Relaxed structures: GeSi2C3

Superlattices of GeSi2C3 and HfSi2C3 were built with (0001) interfaces. Each has n planes of Ge and then n of Hf, and n was varied. Indices refer to the conventional cell of the ordered crystal (P63mc). Each stands free: its atoms and lattice relaxed, so the two kinds of layer share one in-plane lattice. The two pure crystals are given unstrained, in the same structure.

GeSi2C3 (P63mc), relaxed in PBEsol (VASP):
{"group": "P6_3mc", "cell": {"a": 3.137, "c": 15.395}, "sites": [["C", "2a", 0, 0, 0.3699], ["C", "2b", "1/3", "2/3", 0.0464], ["C", "2b", "1/3", "2/3", 0.7079], ["Ge", "2a", 0, 0, 0.0001], ["Si", "2b", "1/3", "2/3", 0.1681], ["Si", "2b", "1/3", "2/3", 0.8308]]}

GeSi2C3 (P63mc), relaxed in SCAN (VASP):
{"group": "P6_3mc", "cell": {"a": 3.132, "c": 15.378}, "sites": [["C", "2a", 0, 0, 0.3698], ["C", "2b", "1/3", "2/3", 0.0465], ["C", "2b", "1/3", "2/3", 0.7079], ["Ge", "2a", 0, 0, 0.0002], ["Si", "2b", "1/3", "2/3", 0.1681], ["Si", "2b", "1/3", "2/3", 0.8307]]}

HfGeSi4C6 (P3m1), 1 + 1 superlattice, unstable to distortion according to a learned potential, relaxed in PBEsol (VASP):
{"group": "P3m1", "cell": {"a": 3.17, "c": 15.816}, "sites": [["C", "1a", 0, 0, 0.3584], ["C", "1a", 0, 0, 0.8729], ["C", "1b", "1/3", "2/3", 0.2009], ["C", "1b", "1/3", "2/3", 0.5588], ["C", "1c", "2/3", "1/3", 0.0443], ["C", "1c", "2/3", "1/3", 0.7156], ["Ge", "1a", 0, 0, 0.0002], ["Hf", "1a", 0, 0, 0.4976], ["Si", "1b", "1/3", "2/3", 0.3215], ["Si", "1b", "1/3", "2/3", 0.6771], ["Si", "1c", "2/3", "1/3", 0.1632], ["Si", "1c", "2/3", "1/3", 0.8357]]}

HfGeSi4C6 (P3m1), 1 + 1 superlattice, unstable to distortion according to a learned potential, relaxed in SCAN (VASP):
{"group": "P3m1", "cell": {"a": 3.168, "c": 15.791}, "sites": [["C", "1a", 0, 0, 0.3587], ["C", "1a", 0, 0, 0.8728], ["C", "1b", "1/3", "2/3", 0.2011], ["C", "1b", "1/3", "2/3", 0.5583], ["C", "1c", "2/3", "1/3", 0.0444], ["C", "1c", "2/3", "1/3", 0.7154], ["Ge", "1a", 0, 0, 0.0003], ["Hf", "1a", 0, 0, 0.498], ["Si", "1b", "1/3", "2/3", 0.3216], ["Si", "1b", "1/3", "2/3", 0.6766], ["Si", "1c", "2/3", "1/3", 0.1633], ["Si", "1c", "2/3", "1/3", 0.8356]]}

HfGeSi4C6 (P3m1), 2 + 2 superlattice, unstable to distortion according to a learned potential, relaxed in PBE (GPAW):
{"group": "P3m1", "cell": {"a": 3.193, "c": 31.853}, "sites": [["C", "1a", 0, 0, 0.1752], ["C", "1a", 0, 0, 0.4328], ["C", "1a", 0, 0, 0.6905], ["C", "1a", 0, 0, 0.9328], ["C", "1b", "1/3", "2/3", 0.0964], ["C", "1b", "1/3", "2/3", 0.2758], ["C", "1b", "1/3", "2/3", 0.6119], ["C", "1b", "1/3", "2/3", 0.7758], ["C", "1c", "2/3", "1/3", 0.0181], ["C", "1c", "2/3", "1/3", 0.354], ["C", "1c", "2/3", "1/3", 0.5335], ["C", "1c", "2/3", "1/3", 0.8542], ["Ge", "1a", 0, 0, 0.7539], ["Ge", "1a", 0, 0, 0.9963], ["Hf", "1a", 0, 0, 0.2451], ["Hf", "1a", 0, 0, 0.5027], ["Si", "1b", "1/3", "2/3", 0.1567], ["Si", "1b", "1/3", "2/3", 0.3349], ["Si", "1b", "1/3", "2/3", 0.6718], ["Si", "1b", "1/3", "2/3", 0.8352], ["Si", "1c", "2/3", "1/3", 0.0775], ["Si", "1c", "2/3", "1/3", 0.4143], ["Si", "1c", "2/3", "1/3", 0.5926], ["Si", "1c", "2/3", "1/3", 0.9142]]}

HfGeSi4C6 (P3m1), 2 + 2 superlattice, unstable to distortion according to a learned potential, relaxed in PBEsol (VASP):
{"group": "P3m1", "cell": {"a": 3.17, "c": 31.629}, "sites": [["C", "1a", 0, 0, 0.1756], ["C", "1a", 0, 0, 0.4328], ["C", "1a", 0, 0, 0.6901], ["C", "1a", 0, 0, 0.9328], ["C", "1b", "1/3", "2/3", 0.0968], ["C", "1b", "1/3", "2/3", 0.2757], ["C", "1b", "1/3", "2/3", 0.6114], ["C", "1b", "1/3", "2/3", 0.7758], ["C", "1c", "2/3", "1/3", 0.0185], ["C", "1c", "2/3", "1/3", 0.354], ["C", "1c", "2/3", "1/3", 0.533], ["C", "1c", "2/3", "1/3", 0.8542], ["Ge", "1a", 0, 0, 0.7537], ["Ge", "1a", 0, 0, 0.9965], ["Hf", "1a", 0, 0, 0.2452], ["Hf", "1a", 0, 0, 0.5024], ["Si", "1b", "1/3", "2/3", 0.1571], ["Si", "1b", "1/3", "2/3", 0.3349], ["Si", "1b", "1/3", "2/3", 0.6715], ["Si", "1b", "1/3", "2/3", 0.8352], ["Si", "1c", "2/3", "1/3", 0.078], ["Si", "1c", "2/3", "1/3", 0.4144], ["Si", "1c", "2/3", "1/3", 0.5922], ["Si", "1c", "2/3", "1/3", 0.9142]]}

HfSi2C3 (P63mc), unstable to distortion according to a learned potential, relaxed in SCAN (VASP):
{"group": "P6_3mc", "cell": {"a": 3.209, "c": 16.164}, "sites": [["C", "2a", 0, 0, 0.3623], ["C", "2b", "1/3", "2/3", 0.0556], ["C", "2b", "1/3", "2/3", 0.7085], ["Hf", "2a", 0, 0, 0.4986], ["Si", "2b", "1/3", "2/3", 0.1714], ["Si", "2b", "1/3", "2/3", 0.8266]]}
